Relaxed structures: CsRb2YI6

In CsRb2YI6, every Y atom was replaced by In, La or Lu. Each began in the structure of CsRb2YI6, and the atoms and the lattice relaxed within its symmetry.

CsRb2YI6 (R3), relaxed in SOGGA (VASP):
{"group": "R3", "cell": {"a": 8.883, "c": 22.684}, "sites": [["Cs", "3a", 0, 0, 0.0006], ["I", "9b", 0.0337, 0.4055, 0.23], ["I", "9b", 0.0703, 0.6756, 0.0761], ["Rb", "3a", 0, 0, 0.2847], ["Rb", "3a", 0, 0, 0.7979], ["Y", "3a", 0, 0, 0.4905]]}

CsRb2YI6 (R3), relaxed in rev-vdW-DF2 (CP2K):
{"group": "R3", "cell": {"a": 9.061, "c": 22.014}, "sites": [["Cs", "3a", 0, 0, 0.0079], ["I", "9b", 0.0044, 0.7366, 0.4058], ["I", "9b", 0.036, 0.4078, 0.234], ["Rb", "3a", 0, 0, 0.2754], ["Rb", "3a", 0, 0, 0.7989], ["Y", "3a", 0, 0, 0.4907]]}

CsRb2InI6 (R3), relaxed in PBEsol (our DFT code):
{"group": "R3", "cell": {"a": 8.864, "c": 22.185}, "sites": [["Cs", "3a", 0, 0, 0.9995], ["I", "9b", 0.0396, 0.2911, 0.5641], ["I", "9b", 0.0792, 0.6853, 0.0781], ["In", "3a", 0, 0, 0.4905], ["Rb", "3a", 0, 0, 0.2812], ["Rb", "3a", 0, 0, 0.7942]]}

CsRb2InI6 (R3), relaxed in rev-vdW-DF2 (CP2K):
{"group": "R3", "cell": {"a": 9.081, "c": 21.437}, "sites": [["Cs", "3a", 0, 0, 0.0059], ["I", "9b", 0.0378, 0.2898, 0.5689], ["I", "9b", 0.0751, 0.674, 0.0744], ["In", "3a", 0, 0, 0.4916], ["Rb", "3a", 0, 0, 0.272], ["Rb", "3a", 0, 0, 0.7924]]}

CsRb2LaI6 (R3), relaxed in PBEsol (our DFT code):
{"group": "R3", "cell": {"a": 9.004, "c": 23.109}, "sites": [["Cs", "3a", 0, 0, 0.9963], ["I", "9b", 0.0586, 0.3525, 0.1025], ["I", "9b", 0.063, 0.6697, 0.2606], ["La", "3a", 0, 0, 0.5082], ["Rb", "3a", 0, 0, 0.2003], ["Rb", "3a", 0, 0, 0.714]]}

CsRb2LaI6 (R3), relaxed in rev-vdW-DF2 (CP2K):
{"group": "R3", "cell": {"a": 9.151, "c": 22.556}, "sites": [["Cs", "3a", 0, 0, 0.012], ["I", "9b", 0.0186, 0.7387, 0.4019], ["I", "9b", 0.0208, 0.3954, 0.2344], ["La", "3a", 0, 0, 0.4913], ["Rb", "3a", 0, 0, 0.2783], ["Rb", "3a", 0, 0, 0.8018]]}

CsRb2LuI6 (R3), relaxed in PBEsol (our DFT code):
{"group": "R3", "cell": {"a": 8.86, "c": 22.552}, "sites": [["Cs", "3a", 0, 0, 0.0005], ["I", "9b", 0.014, 0.7411, 0.5892], ["I", "9b", 0.0762, 0.3715, 0.1035], ["Lu", "3a", 0, 0, 0.5097], ["Rb", "3a", 0, 0, 0.2033], ["Rb", "3a", 0, 0, 0.7163]]}

CsRb2LuI6 (R3), relaxed in SOGGA (VASP):
{"group": "R3", "cell": {"a": 8.852, "c": 22.495}, "sites": [["Cs", "3a", 0, 0, 0.9998], ["I", "9b", 0.0382, 0.4101, 0.2299], ["I", "9b", 0.0745, 0.6799, 0.0773], ["Lu", "3a", 0, 0, 0.4903], ["Rb", "3a", 0, 0, 0.2837], ["Rb", "3a", 0, 0, 0.7968]]}

CsRb2LuI6 (R3), relaxed in rev-vdW-DF2 (CP2K):
{"group": "R3", "cell": {"a": 9.07, "c": 21.657}, "sites": [["Cs", "3a", 0, 0, 0.006], ["I", "9b", 0.0385, 0.2946, 0.5678], ["I", "9b", 0.0746, 0.6725, 0.0747], ["Lu", "3a", 0, 0, 0.4936], ["Rb", "3a", 0, 0, 0.2737], ["Rb", "3a", 0, 0, 0.7913]]}

CsRb2InI6 (R3), held on the lattice of CsRb2YI6, relaxed in r2SCAN (our DFT code):
{"group": "R3", "cell": {"a": 9.027, "c": 23.098}, "sites": [["Cs", "3a", 0, 0, 0.0017], ["I", "9b", 0.0207, 0.748, 0.5868], ["I", "9b", 0.0822, 0.3783, 0.105], ["In", "3a", 0, 0, 0.5101], ["Rb", "3a", 0, 0, 0.2047], ["Rb", "3a", 0, 0, 0.7159]]}

CsRb2InI6 (R3), held on the lattice of CsRb2YI6, relaxed in PBEsol (our DFT code):
{"group": "R3", "cell": {"a": 8.899, "c": 22.694}, "sites": [["Cs", "3a", 0, 0, 0.999], ["I", "9b", 0.0393, 0.2908, 0.5622], ["I", "9b", 0.0804, 0.6863, 0.079], ["In", "3a", 0, 0, 0.4901], ["Rb", "3a", 0, 0, 0.2839], ["Rb", "3a", 0, 0, 0.7953]]}

CsRb2InI6 (R3), held on the lattice of CsRb2YI6, relaxed in rev-vdW-DF2 (CP2K):
{"group": "R3", "cell": {"a": 9.063, "c": 22.004}, "sites": [["Cs", "3a", 0, 0, 0.0043], ["I", "9b", 0.0373, 0.2903, 0.5666], ["I", "9b", 0.0746, 0.6746, 0.0755], ["In", "3a", 0, 0, 0.4908], ["Rb", "3a", 0, 0, 0.2759], ["Rb", "3a", 0, 0, 0.795]]}
